Relaxed structures: MgCu2SiS4

In MgCu2SiS4, one Cu atom in 8 was replaced by Nb or Ta. All runs used one cell of 32 atoms, in which the atoms and the lattice relaxed.

MgCu2SiS4 (Pmn21), relaxed in HSE12s:
{"group": "Pmn2_1", "cell": {"a": 7.566, "b": 6.499, "c": 6.205}, "sites": [["Cu", "4b", 0.2473, 0.8238, 0], ["Mg", "2a", 0, 0.6536, 0.4895], ["S", "2a", 0, 0.3097, 0.3356], ["S", "2a", 0, 0.6343, 0.8864], ["S", "4b", 0.2276, 0.1661, 0.8744], ["Si", "2a", 0, 0.3229, 0.9926]]}

Nb substituting for Cu in MgCu2SiS4 (Pmn21), 1 in 8, spin-polarized, relaxed in HSE06:
32
Lattice="0.0218 6.514 6.316 -0.0168 -6.5034 6.3054 7.5199 0.0175 -6.308" pbc="T T T"
Cu 5.605 1.168 -3.178
S 5.425 -1.057 -2.349
S 7.503 2.015 -2.089
Nb 1.998 -1.303 -0.188
Si 7.465 -4.374 0.045
Cu 5.605 -1.144 -0.027
Mg 3.761 2.259 0.143
S 7.503 -2.334 0.69
S 5.71 -5.342 0.791
S 1.674 1.08 0.839
S 5.814 1.051 0.813
S 7.523 4.114 0.804
S 3.876 -2.051 1.238
Cu 5.679 1.12 3.131
Si 3.771 4.396 3.127
Mg 7.457 -2.287 3.176
Cu 1.879 1.159 3.165
Mg -0.001 -2.254 3.286
Si 3.795 -2.078 3.369
S 2 5.491 3.661
S 3.789 2.355 3.754
S 3.755 -4.125 3.98
S 2.039 -1.041 4.012
S 5.525 -1.038 4.062
S 7.527 2.03 4.218
Mg 3.643 2.408 6.231
Cu 1.875 -1.14 6.332
Cu 5.74 -1.051 6.371
Si 0.009 2.076 6.365
S 1.743 1.083 7.103
S 3.821 -1.985 7.298
Cu 1.931 1.285 9.414

Nb substituting for Cu in MgCu2SiS4 (Pmn21), 1 in 8, spin-polarized, relaxed in PBEsol:
32
Lattice="0.0106 6.392 6.234 -0.0314 -6.3929 6.2352 7.48 0.025 -6.2473" pbc="T T T"
Cu 5.58 1.158 -3.152
S 5.411 -0.99 -2.309
S 7.46 1.93 -2.116
Nb 1.943 -1.25 -0.198
Si 7.408 -4.295 0.034
Cu 5.53 -1.115 -0.049
Mg 3.732 2.189 0.125
S 7.431 -2.226 0.632
S 5.658 -5.279 0.811
S 5.768 0.996 0.825
S 7.46 4.093 0.766
S 1.663 1.027 0.87
S 3.826 -1.969 1.169
Mg 7.399 -2.25 3.115
Cu 1.868 1.145 3.131
Cu 5.639 1.095 3.081
Si 3.752 4.32 3.079
Mg 0.003 -2.2 3.264
Si 3.769 -2.036 3.322
S 3.77 2.257 3.68
S 3.727 -4.108 3.895
S 2.021 -0.985 3.997
S 5.501 -0.988 4.029
Mg 3.614 2.332 6.141
Cu 1.843 -1.132 6.258
Cu 5.68 -1.045 6.286
Si -0.002 2.023 6.288
S 1.731 1.026 7.051
S 3.777 -1.924 7.165
Cu 1.896 1.261 9.3
S 1.947 -0.965 9.857
S -0.009 1.923 10.364

Nb substituting for Cu in MgCu2SiS4 (Pmn21), 1 in 8, spin-polarized, relaxed in r2SCAN:
32
Lattice="0.0275 6.4564 6.3019 -0.0087 -6.4365 6.2816 7.4852 0.0113 -6.2808" pbc="T T T"
Cu 5.585 1.152 -3.162
S 5.398 -1.031 -2.324
S 7.472 1.969 -2.091
Nb 2.035 -1.292 -0.181
Si 7.436 -4.326 0.045
Cu 5.551 -1.119 -0.037
Si 7.5 2.072 0.063
Mg 3.745 2.223 0.148
S 7.464 -2.27 0.662
S 5.687 -5.306 0.815
S 5.789 1.027 0.842
S 7.492 4.109 0.791
S 1.667 1.07 0.866
S 3.894 -2.038 1.25
Mg 7.422 -2.265 3.144
Cu 5.67 1.103 3.131
Si 3.75 4.354 3.123
Cu 1.873 1.148 3.156
Mg 0.005 -2.211 3.26
Si 3.797 -2.056 3.382
S 3.782 2.3 3.734
S 3.744 -4.12 3.963
S 2.037 -1.013 4.023
S 5.524 -1.01 4.085
S 7.505 2.001 4.197
Mg 3.645 2.372 6.21
Cu 1.876 -1.114 6.312
Cu 5.72 -1.034 6.365
S 1.747 1.068 7.105
S 3.806 -1.945 7.263
Cu 1.93 1.269 9.387
S 1.966 -0.988 9.941

Nb substituting for Cu in MgCu2SiS4 (Pmn21), 1 in 8, spin-polarized, relaxed in r2SCAN+rVV10:
32
Lattice="0.0278 6.4285 6.2885 -0.0098 -6.4058 6.2653 7.4552 0.0107 -6.2665" pbc="T T T"
Cu 5.559 1.15 -3.158
S 5.373 -1.021 -2.318
S 7.44 1.957 -2.087
Nb 2.04 -1.29 -0.187
Si 7.404 -4.307 0.043
Cu 5.522 -1.114 -0.043
Mg 3.729 2.209 0.157
S 7.433 -2.253 0.658
S 5.656 -5.281 0.814
S 5.768 1.018 0.842
S 7.467 4.1 0.793
S 1.659 1.055 0.867
S 3.883 -2.032 1.253
Mg 7.385 -2.255 3.131
Cu 1.864 1.147 3.146
Cu 5.651 1.097 3.119
Si 3.73 4.336 3.116
Mg 0.001 -2.196 3.254
Si 3.78 -2.046 3.382
S 3.769 2.282 3.721
S 3.727 -4.106 3.963
S 2.023 -1.001 4.016
S 5.505 -0.999 4.082
Mg 3.634 2.363 6.188
Cu 1.867 -1.108 6.295
Si 0.018 2.055 6.33
Cu 5.699 -1.026 6.352
S 1.747 1.063 7.089
S 3.791 -1.931 7.242
Cu 1.925 1.272 9.359
S 1.947 -0.976 9.912
S 0.02 1.98 10.451

Nb substituting for Cu in MgCu2SiS4 (Pmn21), 1 in 8, spin-polarized, relaxed in HSE12s:
32
Lattice="0.0224 6.5406 6.324 -0.0165 -6.5293 6.3127 7.5163 0.0174 -6.3151" pbc="T T T"
Cu 5.598 1.166 -3.181
S 5.418 -1.073 -2.359
S 7.499 2.038 -2.081
Nb 1.994 -1.311 -0.189
Si 7.463 -4.39 0.044
Cu 5.622 -1.145 -0.018
Mg 3.76 2.274 0.143
S 7.507 -2.362 0.7
S 5.71 -5.351 0.78
S 1.672 1.09 0.827
S 5.814 1.067 0.804
S 7.522 4.115 0.813
S 3.87 -2.064 1.245
Cu 5.674 1.119 3.139
Si 3.77 4.411 3.13
Mg 7.453 -2.297 3.181
Cu 1.878 1.158 3.17
Mg -0.004 -2.267 3.291
Si 3.789 -2.09 3.37
S 2.002 5.502 3.66
S 3.786 2.381 3.765
S 3.752 -4.126 3.992
S 2.037 -1.057 4.008
S 5.517 -1.054 4.058
S 7.524 2.051 4.234
Mg 3.641 2.426 6.241
Cu 1.877 -1.138 6.342
Cu 5.74 -1.047 6.38
Si 0.009 2.089 6.372
S 1.74 1.099 7.101
S 3.822 -2.005 7.317
Cu 1.933 1.286 9.425

Ta substituting for Cu in MgCu2SiS4 (Pmn21), 1 in 8, spin-polarized, relaxed in HSE06:
32
Lattice="-0.008 6.5734 6.2252 0.005 -6.5324 6.182 7.5896 -0.0279 -6.2054" pbc="T T T"
Cu 5.679 1.145 -3.118
Mg 7.583 -2.266 -3.013
S 5.526 -1.083 -2.347
Si 7.53 -4.371 0.011
Cu 5.666 -1.179 -0.04
Ta 1.766 -1.037 0.115
Si 7.559 1.999 0.055
Mg 3.863 2.309 0.066
S 5.833 -5.438 0.746
S 7.554 -2.342 0.674
S 5.812 0.996 0.789
S 7.536 4.094 0.752
S 1.73 1.26 0.859
S 3.786 -2.062 0.964
Cu 5.704 1.13 3.1
Si 3.817 4.431 3.121
Si 3.835 -2.12 3.153
Cu 1.956 1.165 3.171
S 3.812 -4.17 3.79
S 2.085 -1.081 3.85
S 3.843 2.389 3.77
S 5.563 -1.085 3.896
S 2.049 5.435 3.919
S 0.008 2.001 4.115
Cu 1.883 -1.164 6.182
Cu 5.781 -1.087 6.213
Mg 3.712 2.295 6.22
S 1.725 1.046 7.003
S 3.836 -1.975 7.16
Cu 1.93 1.153 9.326
Mg 0.002 -2.269 9.378
S 0.01 2.069 10.312

Ta substituting for Cu in MgCu2SiS4 (Pmn21), 1 in 8, spin-polarized, relaxed in PBEsol:
32
Lattice="-0.0084 6.5008 6.2322 0.0151 -6.398 6.1239 7.482 -0.0648 -6.1739" pbc="T T T"
Cu 5.598 1.148 -3.08
S 5.461 -1.023 -2.314
Cu 5.545 -1.191 -0.054
Si 7.437 -4.322 0.005
Ta 1.645 -1.061 -0.04
Si 7.434 1.906 0.09
Mg 3.784 2.245 0.065
S 7.443 -2.262 0.619
S 5.727 -5.362 0.781
S 5.694 0.905 0.849
S 7.388 4.001 0.833
S 3.628 -1.964 0.852
S 1.691 1.137 0.914
Mg 7.463 -2.282 3.099
Si 3.813 -2.003 3.132
Cu 5.659 1.11 3.102
Si 3.803 4.372 3.097
Mg 0.045 -2.139 3.232
Cu 1.945 1.201 3.166
S 3.767 -4.104 3.736
S 3.826 2.318 3.737
S 2.003 5.388 3.825
S 2.078 -0.964 3.922
S 5.568 -1.005 3.959
S 0.02 1.941 4.106
Cu 1.886 -1.117 6.183
Cu 5.797 -1.002 6.21
Mg 3.653 2.283 6.183
S 1.715 1.015 7.042
S 3.839 -1.883 7.07
Cu 1.921 1.208 9.313
S 0.026 2.061 10.267

Ta substituting for Cu in MgCu2SiS4 (Pmn21), 1 in 8, spin-polarized, relaxed in r2SCAN:
32
Lattice="-0.0138 6.5072 6.1756 0.0322 -6.5052 6.1735 7.5534 -0.0276 -6.1632" pbc="T T T"
Cu 5.661 1.124 -3.096
Mg 7.547 -2.244 -2.974
S 5.499 -1.062 -2.305
Si 7.506 -4.334 0.02
Cu 5.624 -1.181 -0.029
Mg 3.88 2.296 0.041
Si 7.531 1.95 0.061
Ta 1.774 -0.951 0.173
S 7.516 -2.296 0.671
S 7.514 4.065 0.749
S 5.842 -5.444 0.79
S 5.779 0.958 0.814
S 3.763 -2.071 0.938
S 1.746 1.335 0.866
Si 3.839 -2.144 3.145
Cu 1.951 1.09 3.125
Cu 5.671 1.089 3.097
Si 3.78 4.384 3.101
Mg 7.572 -2.31 3.165
S 3.817 2.323 3.743
S 3.814 -4.209 3.768
S 2.089 -1.092 3.86
S 5.561 -1.092 3.908
S 2.009 5.404 3.938
S 0.021 1.946 4.069
Cu 1.898 -1.183 6.161
Cu 5.808 -1.129 6.196
Mg 3.736 2.186 6.192
S 1.729 0.99 6.99
S 3.847 -1.958 7.123
Cu 1.92 1.085 9.285
S 0.011 2.013 10.227

Ta substituting for Cu in MgCu2SiS4 (Pmn21), 1 in 8, spin-polarized, relaxed in r2SCAN+rVV10:
32
Lattice="-0.0161 6.466 6.1361 0.0485 -6.4909 6.1624 7.5223 -0.0249 -6.1293" pbc="T T T"
Cu 5.641 1.118 -3.082
Mg 7.515 -2.236 -2.948
S 5.479 -1.054 -2.285
Si 7.482 -4.317 0.029
Cu 5.601 -1.186 -0.022
Mg 3.885 2.294 0.032
Si 7.51 1.921 0.058
Ta 1.766 -0.913 0.221
S 7.486 -2.284 0.686
S 7.484 4.017 0.75
S 5.836 -5.444 0.804
S 5.759 0.945 0.815
S 3.749 -2.081 0.937
S 1.749 1.379 0.857
Si 3.837 -2.158 3.134
Cu 1.953 1.043 3.09
Cu 5.648 1.072 3.088
Si 3.752 4.359 3.09
S 3.799 2.296 3.726
S 3.812 -4.215 3.76
S 2.089 -1.107 3.847
S 5.551 -1.101 3.898
S 0.033 1.922 4.039
S 1.989 5.382 3.952
Cu 1.899 -1.203 6.138
Cu 5.814 -1.161 6.177
Mg 3.737 2.136 6.164
S 1.729 0.961 6.963
S 3.844 -1.953 7.102
Cu 1.918 1.048 9.247
Mg 0.038 -2.289 9.302
S 0.018 1.984 10.169

Ta substituting for Cu in MgCu2SiS4 (Pmn21), 1 in 8, spin-polarized, relaxed in HSE12s:
32
Lattice="-0.0129 6.5924 6.2243 0.0058 -6.5567 6.1868 7.5933 -0.0286 -6.2099" pbc="T T T"
Cu 5.679 1.144 -3.117
Mg 7.581 -2.286 -3.02
S 5.529 -1.1 -2.356
Si 7.535 -4.389 0.012
Cu 5.673 -1.174 -0.036
Si 7.568 2.017 0.049
Ta 1.777 -1.044 0.123
Mg 3.862 2.322 0.067
S 5.841 -5.45 0.738
S 7.558 -2.371 0.682
S 7.538 4.097 0.746
S 5.822 1.02 0.774
S 1.726 1.265 0.844
S 3.793 -2.084 0.972
Cu 5.7 1.125 3.1
Si 3.815 4.44 3.125
Si 3.834 -2.139 3.15
Cu 1.955 1.16 3.171
S 3.812 -4.175 3.8
S 2.084 -1.103 3.831
S 3.841 2.407 3.775
S 5.557 -1.106 3.886
S 2.053 5.439 3.919
S 0.008 2.022 4.122
Cu 1.874 -1.163 6.18
Cu 5.767 -1.093 6.216
Mg 3.714 2.3 6.221
S 1.72 1.06 6.993
S 3.823 -1.996 7.177
Cu 1.927 1.143 9.33
Mg 0 -2.28 9.384
S 0.006 2.081 10.324
